Relaxed structures: Cu2ZnI4

In Cu2ZnI4, every I atom was replaced by Cl or Br. Each began in the structure of Cu2ZnI4, and the atoms and the lattice relaxed within its symmetry.

Cu2ZnI4 (I-42m), relaxed in BLYP (Quantum ESPRESSO):
{"group": "I-42m", "cell": {"a": 6.345, "c": 12.379}, "sites": [["Cu", "4d", 0, 0.5, 0.25], ["I", "8i", 0.2456, 0.2456, 0.1275], ["Zn", "2a", 0, 0, 0]]}

Cu2ZnI4 (I-42m), relaxed in SCAN+rVV10 (VASP):
{"group": "I-42m", "cell": {"a": 5.993, "c": 11.797}, "sites": [["Cu", "4d", 0, 0.5, 0.25], ["I", "8i", 0.2436, 0.2436, 0.6238], ["Zn", "2a", 0, 0, 0]]}

Cu2ZnI4 (I-42m), relaxed in r2SCAN+D3(BJ) (our DFT code):
{"group": "I-42m", "cell": {"a": 6.003, "c": 11.802}, "sites": [["Cu", "4d", 0, 0.5, 0.25], ["I", "8i", 0.2434, 0.2434, 0.6235], ["Zn", "2a", 0, 0, 0]]}

Cu2ZnI4 (I-42m), relaxed in vdW-DF-cx (SIESTA):
{"group": "I-42m", "cell": {"a": 6.063, "c": 11.908}, "sites": [["Cu", "4d", 0, 0.5, 0.25], ["I", "8i", 0.2366, 0.2366, 0.621], ["Zn", "2a", 0, 0, 0]]}

Cu2ZnCl4 (I-42m), relaxed in r2SCAN (our DFT code):
{"group": "I-42m", "cell": {"a": 5.368, "c": 10.512}, "sites": [["Cl", "8i", 0.2471, 0.2471, 0.1234], ["Cu", "4d", 0, 0.5, 0.25], ["Zn", "2a", 0, 0, 0]]}

Cu2ZnCl4 (I-42m), relaxed in SCAN+rVV10 (VASP):
{"group": "I-42m", "cell": {"a": 5.28, "c": 10.435}, "sites": [["Cl", "8i", 0.2471, 0.2471, 0.6211], ["Cu", "4d", 0, 0.5, 0.25], ["Zn", "2a", 0, 0, 0]]}

Cu2ZnBr4 (I-42m), relaxed in r2SCAN (our DFT code):
{"group": "I-42m", "cell": {"a": 5.67, "c": 11.058}, "sites": [["Br", "8i", 0.2491, 0.2491, 0.6229], ["Cu", "4d", 0, 0.5, 0.25], ["Zn", "2a", 0, 0, 0]]}

Cu2ZnBr4 (I-42m), relaxed in PBEsol (our DFT code):
{"group": "I-42m", "cell": {"a": 5.595, "c": 10.932}, "sites": [["Br", "8i", 0.2458, 0.2458, 0.623], ["Cu", "4d", 0, 0.5, 0.25], ["Zn", "2a", 0, 0, 0]]}

Cu2ZnBr4 (I-42m), relaxed in BLYP (Quantum ESPRESSO):
{"group": "I-42m", "cell": {"a": 5.955, "c": 11.464}, "sites": [["Br", "8i", 0.2415, 0.2415, 0.1264], ["Cu", "4d", 0, 0.5, 0.25], ["Zn", "2a", 0, 0, 0]]}

Cu2ZnBr4 (I-42m), relaxed in SCAN+rVV10 (VASP):
{"group": "I-42m", "cell": {"a": 5.6, "c": 10.916}, "sites": [["Br", "8i", 0.2443, 0.2443, 0.621], ["Cu", "4d", 0, 0.5, 0.25], ["Zn", "2a", 0, 0, 0]]}

Cu2ZnBr4 (I-42m), relaxed in r2SCAN+D3(BJ) (our DFT code):
{"group": "I-42m", "cell": {"a": 5.599, "c": 10.98}, "sites": [["Br", "8i", 0.2447, 0.2447, 0.6211], ["Cu", "4d", 0, 0.5, 0.25], ["Zn", "2a", 0, 0, 0]]}

Cu2ZnBr4 (I-42m), relaxed in vdW-DF-cx (SIESTA):
{"group": "I-42m", "cell": {"a": 5.615, "c": 11.097}, "sites": [["Br", "8i", 0.2374, 0.2374, 0.6189], ["Cu", "4d", 0, 0.5, 0.25], ["Zn", "2a", 0, 0, 0]]}
